Relaxed structures: MgAuAg3

Films of MgAuAg3 were cut with (001), (010) or (110) faces. Each has the bulk's composition, and bare surfaces. Indices refer to the conventional cell of the ordered crystal (C2/c). On the tetragonal axes of the simpler crystal in which Mg and Au aren't told apart, (001) is of the type {110}, (010) is of the type {001} and (110) is of the type {112}. The in-plane lattice was held at the bulk's, and all atoms relaxed.

MgAuAg3 (Cmcm), relaxed in PBEsol:
{"group": "Cmcm", "cell": {"a": 4.024, "b": 20.74, "c": 4.035}, "sites": [["Ag", "4c", 0, 0.05, 0.75], ["Ag", "4c", 0, 0.2505, 0.75], ["Ag", "4c", 0, 0.4507, 0.75], ["Au", "4c", 0, 0.351, 0.25], ["Mg", "4c", 0, 0.1498, 0.25]]}

The (001) surface of MgAuAg3 (Cmcm), 8.1 Å film, relaxed in r2SCAN:
20
Lattice="4.0329 0 0 -2.0165 10.5441 0 0 0 19.0381" pbc="T T F"
Ag 2.039 0.986 6.498
Mg 0.022 3.167 6.497
Ag 2.039 5.355 6.517
Ag 2.039 9.442 6.474
Au 0.022 7.391 6.61
Au 2.039 3.15 8.416
Ag 0.022 1.028 8.476
Ag 0.022 5.267 8.53
Ag 0.022 9.499 8.525
Mg 2.039 7.415 8.566
Ag 2.039 1.045 10.513
Mg 0.022 3.129 10.472
Ag 2.039 5.277 10.508
Au 0.022 7.394 10.622
Ag 2.039 9.517 10.562
Au 2.039 3.153 12.428
Ag 0.022 5.189 12.521
Mg 2.039 7.377 12.541
Ag 0.022 9.558 12.54
Ag 0.022 1.102 12.564

The (001) surface of MgAuAg3 (Cmcm), 8.1 Å film, relaxed in PBEsol:
20
Lattice="4.0269 0 0 -2.0134 10.3699 0 0 0 19.0381" pbc="T T F"
Ag 2.036 0.959 6.535
Mg 0.022 3.11 6.499
Ag 2.036 9.283 6.505
Ag 2.036 5.27 6.552
Au 0.022 7.27 6.609
Au 2.036 3.096 8.431
Ag 0.022 1.014 8.487
Ag 0.022 5.179 8.538
Ag 0.022 9.338 8.538
Mg 2.036 7.292 8.56
Ag 2.036 1.032 10.5
Mg 0.022 3.078 10.478
Ag 2.036 5.191 10.501
Au 0.022 7.274 10.607
Ag 2.036 9.356 10.551
Au 2.036 3.1 12.429
Ag 0.022 1.087 12.533
Ag 0.022 5.1 12.486
Mg 2.036 7.26 12.54
Ag 0.022 9.411 12.503

The (010) surface of MgAuAg3 (Cmcm), 10.4 Å film, relaxed in r2SCAN:
10
Lattice="4.0741 0.0076 0 -0.0075 4.0329 0 0 0 21.327" pbc="T T F"
Ag 1.019 0.002 6.505
Ag 3.052 2.022 6.503
Au 1.015 2.018 8.538
Mg 3.056 0.006 8.571
Ag 1.019 0.002 10.662
Ag 3.052 2.022 10.665
Au 3.056 0.006 12.789
Mg 1.015 2.018 12.756
Ag 1.019 0.002 14.824
Ag 3.052 2.022 14.822

The (010) surface of MgAuAg3 (Cmcm), 10.4 Å film, relaxed in PBEsol:
10
Lattice="4.0321 0.0082 0 -0.0068 4.0269 0 0 0 21.327" pbc="T T F"
Ag 1.008 0.002 6.566
Ag 3.021 2.02 6.566
Mg 3.024 0.006 8.604
Au 1.005 2.015 8.568
Ag 1.008 0.002 10.663
Ag 3.021 2.02 10.664
Mg 1.005 2.015 12.723
Au 3.024 0.006 12.759
Ag 1.008 0.002 14.761
Ag 3.021 2.02 14.761

The (110) surface of MgAuAg3 (Cmcm), 7.9 Å film, relaxed in r2SCAN:
20
Lattice="4.0741 0.0014 0 -0.0038 10.7351 0 0 0 20.5244" pbc="T T F"
Ag 1.033 1.077 6.582
Mg 3.069 3.149 6.975
Ag 1.031 5.263 7.363
Au 3.068 7.24 7.838
Ag 1.03 9.239 8.009
Ag 3.07 0.504 8.385
Au 1.032 2.717 8.841
Ag 3.069 4.776 9.296
Mg 1.031 6.899 9.738
Ag 3.067 8.951 10.116
Ag 1.033 0.219 10.408
Mg 3.069 2.271 10.786
Ag 1.032 4.395 11.228
Au 3.068 6.453 11.683
Ag 1.03 8.666 12.139
Ag 3.066 10.666 12.516
Au 1.032 1.931 12.687
Ag 3.069 3.907 13.161
Mg 1.031 6.021 13.549
Ag 3.067 8.094 13.942

The (110) surface of MgAuAg3 (Cmcm), 7.9 Å film, relaxed in PBEsol:
20
Lattice="4.0321 0.0016 0 -0.0034 10.5635 0 0 0 20.5244" pbc="T T F"
Ag 1.022 1.068 6.601
Mg 3.038 3.127 6.96
Ag 1.021 5.194 7.379
Au 3.036 7.144 7.821
Ag 1.02 9.112 8.027
Ag 3.038 0.518 8.405
Au 1.022 2.676 8.848
Ag 3.037 4.703 9.299
Mg 1.02 6.79 9.73
Ag 3.036 8.804 10.109
Ag 1.022 0.22 10.415
Mg 3.038 2.234 10.794
Ag 1.021 4.321 11.225
Au 3.036 6.348 11.676
Ag 1.02 8.506 12.12
Ag 3.035 10.475 12.497
Au 1.022 1.88 12.704
Ag 3.037 3.83 13.146
Mg 1.021 5.897 13.565
Ag 3.036 7.956 13.924
